Relaxed structures: CaLaCo4

One point defect at a time was put into CaLaCo4: Ca vacancy; Co-on-Ca antisite; La-on-Ca antisite. The perfect cell has 24 atoms. Its lattice was held, and the atoms relaxed.

A neutral Ca vacancy in CaLaCo4 (F-43m), 24-atom cell, spin-polarized, relaxed in r2SCAN:
{"group": "P-43m", "cell": {"a": 7.297}, "sites": [["Ca", "3c", 0, 0.5, 0.5], ["Co", "4e", 0.3765, 0.3765, 0.6235], ["Co", "12i", 0.1388, 0.1388, 0.5974], ["La", "4e", 0.2013, 0.2013, 0.2013]]}

A neutral Ca vacancy in CaLaCo4 (F-43m), 24-atom cell, spin-polarized, relaxed in PBEsol:
{"group": "P-43m", "cell": {"a": 7.105}, "sites": [["Ca", "3c", 0, 0.5, 0.5], ["Co", "4e", 0.3769, 0.3769, 0.6231], ["Co", "12i", 0.1345, 0.1345, 0.6103], ["La", "4e", 0.2079, 0.2079, 0.2079]]}

A neutral Ca vacancy in CaLaCo4 (F-43m), 24-atom cell, spin-polarized, relaxed in r2SCAN+rVV10:
{"group": "P-43m", "cell": {"a": 7.259}, "sites": [["Ca", "3c", 0, 0.5, 0.5], ["Co", "4e", 0.3768, 0.3768, 0.6232], ["Co", "12i", 0.1385, 0.1385, 0.5988], ["La", "4e", 0.2015, 0.2015, 0.2015]]}

A neutral Co-on-Ca antisite in CaLaCo4 (F-43m), 24-atom cell, spin-polarized, relaxed in r2SCAN:
{"group": "P-43m", "cell": {"a": 7.297}, "sites": [["Ca", "3c", 0, 0.5, 0.5], ["Co", "1a", 0, 0, 0], ["Co", "4e", 0.3655, 0.3655, 0.6345], ["Co", "12i", 0.1207, 0.1207, 0.6271], ["La", "4e", 0.2361, 0.2361, 0.2361]]}

A neutral Co-on-Ca antisite in CaLaCo4 (F-43m), 24-atom cell, spin-polarized, relaxed in PBEsol:
{"group": "P-43m", "cell": {"a": 7.105}, "sites": [["Ca", "3c", 0, 0.5, 0.5], ["Co", "1a", 0, 0, 0], ["Co", "4e", 0.3743, 0.3743, 0.6257], ["Co", "12i", 0.119, 0.119, 0.6377], ["La", "4e", 0.2448, 0.2448, 0.2448]]}

A neutral Co-on-Ca antisite in CaLaCo4 (F-43m), 24-atom cell, spin-polarized, relaxed in r2SCAN+rVV10:
{"group": "P-43m", "cell": {"a": 7.259}, "sites": [["Ca", "3c", 0, 0.5, 0.5], ["Co", "1a", 0, 0, 0], ["Co", "4e", 0.3674, 0.3674, 0.6326], ["Co", "12i", 0.1207, 0.1207, 0.6276], ["La", "4e", 0.2369, 0.2369, 0.2369]]}

A neutral La-on-Ca antisite in CaLaCo4 (F-43m), 24-atom cell, spin-polarized, relaxed in r2SCAN:
{"group": "P-43m", "cell": {"a": 7.297}, "sites": [["Ca", "3c", 0, 0.5, 0.5], ["Co", "4e", 0.3727, 0.3727, 0.6273], ["Co", "12i", 0.1273, 0.1273, 0.6153], ["La", "1a", 0, 0, 0], ["La", "4e", 0.2496, 0.2496, 0.2496]]}

A neutral La-on-Ca antisite in CaLaCo4 (F-43m), 24-atom cell, spin-polarized, relaxed in PBEsol:
{"group": "P-43m", "cell": {"a": 7.105}, "sites": [["Ca", "3c", 0, 0.5, 0.5], ["Co", "4e", 0.3746, 0.3746, 0.6254], ["Co", "12i", 0.126, 0.126, 0.6223], ["La", "1a", 0, 0, 0], ["La", "4e", 0.2521, 0.2521, 0.2521]]}

A neutral La-on-Ca antisite in CaLaCo4 (F-43m), 24-atom cell, spin-polarized, relaxed in r2SCAN+rVV10:
{"group": "P-43m", "cell": {"a": 7.259}, "sites": [["Ca", "3c", 0, 0.5, 0.5], ["Co", "4e", 0.3727, 0.3727, 0.6273], ["Co", "12i", 0.1273, 0.1273, 0.6159], ["La", "1a", 0, 0, 0], ["La", "4e", 0.2494, 0.2494, 0.2494]]}
